Relaxed structures: HfZrN2I2

Sheets with different numbers of (0001) layers were taken from layered HfZrN2I2, stacked as in the bulk. Each sheet stands free in vacuum, and its atoms and in-plane lattice relaxed.

A sheet of HfZrN2I2 (R3m), 1 layer, relaxed in PBE+D3(BJ) (VASP):
6
Lattice="3.6923 0 0 -1.8462 3.1976 0 0 0 19.934" pbc="T T F"
I 0 2.132 6.495
Hf 1.846 1.066 8.69
N 0 0 9.073
N 1.846 1.066 10.821
Zr 0 0 11.232
I 0 2.132 13.441

A sheet of HfZrN2I2 (R3m), 2 layers, relaxed in PBE+D3(BJ) (VASP):
12
Lattice="3.691 0 0 -1.8455 3.1965 0 0 0 30.3291" pbc="T T F"
I 0 2.131 6.487
Hf 1.845 1.065 8.682
N 0 0 9.066
N 1.845 1.065 10.813
Zr 0 0 11.224
I 0 2.131 13.428
I 0 0 16.902
Hf 0 2.131 19.093
N 1.845 1.065 19.476
N 0 2.131 21.223
Zr 1.845 1.065 21.635
I 0 0 23.844

A sheet of HfZrN2I2 (R3m), 3 layers, relaxed in PBE+D3(BJ) (VASP):
18
Lattice="3.6906 0 0 -1.8453 3.1961 0 0 0 40.7242" pbc="T T F"
I 0 2.131 6.485
Hf 1.845 1.065 8.68
N 0 0 9.064
N 1.845 1.065 10.811
Zr 0 0 11.223
I 0 2.131 13.427
I 0 0 16.895
Hf 0 2.131 19.085
N 1.845 1.065 19.469
N 0 2.131 21.215
Zr 1.845 1.065 21.626
I 0 0 23.83
I 1.845 1.065 27.299
Hf 0 0 29.49
N 0 2.131 29.873
N 0 0 31.62
Zr 0 2.131 32.032
I 1.845 1.065 34.241
